Orthorhombic Sn8SiC from first principles

This crystal was derived from Ge8SiC (Imm2; itself made from Ge by substitution) by replacing Ge by Sn.

PBE: plane-wave DFT (VASP), gave the structure
PET-OMAD-S: machine-learned potential, relaxed for itself

Computing times, on virtual CPUs of a shared server
Method | k-points | One run
PBE (VASP) | 7×7×7 | 2.8 min on 8 CPUs
r2SCAN+rVV10 (VASP) | 7×7×7 | 3.2 min on 16 CPUs
PET-OMAD-S | n/a | under 1 s on 1 CPU
One run is the wall time to compute the 10-atom cell from scratch, at fixed geometry with those k-points, plus any analysis of its bands, orbitals and charges, which differs between methods.

The formation energy's elemental references include diamond-cubic C. The hardness isn't simulated, but is estimated as 0.151 times the shear modulus, by Teter's empirical rule. In tests on known covalent crystals, that was typically within 20% of the measured hardness, and at times 50% off. It leaves out the hardening of real samples by alloying, dopants and other defects.

{"space_group": "Imm2 (No. 44)", "abc_angstrom": [4.354, 4.364, 31.861], "angles": [90, 90, 90], "sites": [["C", "2a", 0, 0, 0.1982], ["Si", "2a", 0, 0, 0.0045], ["Sn", "2b", 0, 0.5, 0.0518], ["Sn", "2a", 0, 0, 0.6075], ["Sn", "2b", 0.5, 0, 0.1646], ["Sn", "2b", 0, 0.5, 0.2311], ["Sn", "2a", 0, 0, 0.7892], ["Sn", "2b", 0.5, 0, 0.3445], ["Sn", "2a", 0, 0, 0.401], ["Sn", "2b", 0, 0.5, 0.4576]]}

Method | Formation energy (eV/atom) | Volume per atom (Å³) | Bulk modulus (GPa) | Vickers hardness estimate (GPa)
PBE | 0.385 | 30.27 | n/a | n/a
PET-OMAD-S | 0.357 | 28.64 | 53 | 2.5

It has no band gap in PBE, and the states at the Fermi level are mainly Sn p. Local-orbital LDA in the program CP2K disagrees on the Vickers hardness estimate, giving 4.4 GPa. The tight-binding model GFN1-xTB has no result, as it relaxes the crystal to another structure.

At 0 K, local-orbital LDA in the program CP2K finds no imaginary vibration at the zone centre. In PBE it is unstable against its elements.